Crystal record: Ir2PdSi2 (P4/mbm)

This crystal was built from Co2PdSi2 (P4/mbm) by replacing Co by Ir.

The geometry is from r2SCAN (VASP, 450 eV cutoff) under symmetry constraints. Values from the machine-learned potential PET-OMat-S follow a separate relaxation.

Computing times, on virtual CPUs of a shared Intel Xeon server
Method | k-points | One run
r2SCAN (VASP) | 5×5×12 | 5.5 min on 1 CPU
rMS-RPBEl (VASP) | 5×5×12 | 5.6 min on 1 CPU
PET-OMat-S | n/a | under 1 s on 1 CPU
One run is the wall time to compute the 10-atom cell from scratch, at fixed geometry with those k-points, plus any analysis of its bands, orbitals and charges, which differs between methods.

The density of states is a broadened average over interpolated bands, and can be 20% or more from the value at the Fermi level itself.

{"space_group": "P4/mbm (No. 127)", "abc_angstrom": [7.029, 7.029, 2.78], "angles": [90, 90, 90], "sites": [["Si", "4h", 0.1524, 0.3476, 0.5], ["Ir", "4g", 0.3562, 0.1438, 0], ["Pd", "2b", 0, 0, 0.5]]}

Property | r2SCAN | PET-OMat-S
Formation energy (eV/atom) | −0.573 | −0.553
Volume per atom (Å³) | 13.74 | 13.97
Bulk modulus (GPa) | n/a | 238
Density of states at E_F (states/eV per atom) | 0.32 | n/a

It has no band gap in r2SCAN, and the states at the Fermi level are mainly Ir d and Pd d.

At 0 K, PET-OMat-S finds no imaginary vibration in a supercell of 40 atoms.